Relaxed structures: NiSi2

One point defect at a time was put into NiSi2: Si vacancy; Ni vacancy; Si-on-Ni antisite. The perfect cell has 24 atoms. Its lattice was held, and the atoms relaxed.

A neutral Si-on-Ni antisite in NiSi2 (Fm-3m), 24-atom cell, relaxed in PBE (VASP):
{"group": "Fm-3m", "cell": {"a": 10.887}, "sites": [["Ni", "4b", 0, 0, 0.5], ["Ni", "24d", 0, 0.25, 0.25], ["Si", "4a", 0, 0, 0], ["Si", "32f", 0.1246, 0.1246, 0.3754], ["Si", "32f", 0.129, 0.129, 0.129]]}
